Hexagonal V4AuC3 from first principles

The starting structure is a calculated one from the Open Quantum Materials Database.

Structure relaxed by r2SCAN in our DFT code. Relaxed separately: PBEsol (our DFT code), the machine-learned potential PET-OMat-S and the hybrid HISS (our DFT code).

Computing times, on virtual CPUs of a shared Intel Xeon server
Method | k-points | One run
r2SCAN (our DFT code) | 12×12×1 | 58 s on 1 CPU
r2SCAN (VASP) | 12×12×1 | not given
PBEsol (our DFT code) | 12×12×1 | 30 s on 1 CPU
v2-sregTM (VASP) | 12×12×1 | not given
r2SCAN+SOC (our DFT code) | 12×12×1 | 1.8 min on 2 CPUs
HISS (our DFT code) | 11×11×1 | 70 s on 4 CPUs
HSE06 (our DFT code) | 11×11×1 | 56 s on 4 CPUs
PET-OMat-S | n/a | under 1 s on 1 CPU
One run is the wall time to compute the 16-atom cell from scratch, at fixed geometry with those k-points, plus any analysis of its bands, orbitals and charges, which differs between methods.

The formation energy's elemental references include diamond-cubic C. HISS tends to make a metal's bands too wide and its moments too large, so a GGA is often nearer to measurement. HISS is a doubly range-separated hybrid on PBE, with exact exchange only at middle range. The density of states is a broadened average over interpolated bands, and can be 20% or more from the value at the Fermi level itself.

The crystal is hexagonal (P63/mmc). Its primitive cell in POSCAR format:
V4AuC3
1.0
2.9198 0 0
-1.4599 2.5286 0
0 0 23.0563
C V Au
6 8 2
Direct
0 0 0
0 0 0.5
0.3333 0.6667 0.6063
0.6667 0.3333 0.3937
0.6667 0.3333 0.1063
0.3333 0.6667 0.8937
0 0 0.1511
0 0 0.8489
0 0 0.6511
0 0 0.3489
0.3333 0.6667 0.0532
0.6667 0.3333 0.9468
0.6667 0.3333 0.5532
0.3333 0.6667 0.4468
0.3333 0.6667 0.25
0.6667 0.3333 0.75

Formation energy (eV/atom): r2SCAN gives −0.555, PBEsol gives −0.518, PET-OMat-S gives −0.466
Bulk modulus (GPa): PBEsol gives 254, PET-OMat-S gives 214
Density of states within 0.4 eV of E_F (states/eV per atom): r2SCAN gives 0.57, PBEsol gives 0.55, HISS gives 0.39
Shear modulus (GPa): PBEsol gives 126, PET-OMat-S gives 109

At 0 K, PBEsol finds no imaginary vibration at the zone centre.